Relaxed structures: Cs2CuScCl6

Biaxial strain was applied to Cs2CuScCl6 in the (11-20) plane. Positive strain is tensile. The atoms and the rest of the lattice relaxed, so that the only stress is the imposed one.

Cs2CuScCl6 (P-3m1), -0.5% biaxial strain in the (11-20) plane, relaxed in PBEsol (GPAW):
{"group": "C2/m", "cell": {"a": 12.438, "b": 7.243, "c": 5.916, "beta": 90.0}, "sites": [["Cl", "4i", 0.1608, 0, 0.2536], ["Cl", "8j", 0.0807, 0.24, 0.7452], ["Cs", "4i", 0.1661, 0.5, 0.244], ["Cu", "2a", 0, 0, 0], ["Sc", "2c", 0, 0, 0.5]]}

Cs2CuScCl6 (P-3m1), -1% biaxial strain in the (11-20) plane, relaxed in PBEsol (GPAW):
{"group": "C2/m", "cell": {"a": 12.376, "b": 7.269, "c": 5.887, "beta": 90.0}, "sites": [["Cl", "4i", 0.1615, 0, 0.2529], ["Cl", "8j", 0.0813, 0.2398, 0.7451], ["Cs", "4i", 0.1656, 0.5, 0.2441], ["Cu", "2a", 0, 0, 0], ["Sc", "2c", 0, 0, 0.5]]}

Cs2CuScCl6 (P-3m1), -1.5% biaxial strain in the (11-20) plane, relaxed in PBEsol (GPAW):
{"group": "C2/m", "cell": {"a": 12.313, "b": 7.298, "c": 5.857, "beta": 90.0}, "sites": [["Cl", "4i", 0.1622, 0, 0.2521], ["Cl", "8j", 0.0818, 0.2395, 0.7451], ["Cs", "4i", 0.165, 0.5, 0.2443], ["Cu", "2a", 0, 0, 0], ["Sc", "2c", 0, 0, 0.5]]}

Cs2CuScCl6 (P-3m1), -1.5% biaxial strain in the (11-20) plane, other dimensions held, relaxed in PBEsol (GPAW):
{"group": "C2/m", "cell": {"a": 12.313, "b": 7.217, "c": 5.857, "beta": 90.0}, "sites": [["Cl", "4i", 0.1625, 0, 0.2529], ["Cl", "8j", 0.0817, 0.2415, 0.7455], ["Cs", "4i", 0.1657, 0.5, 0.244], ["Cu", "2a", 0, 0, 0], ["Sc", "2c", 0, 0, 0.5]]}
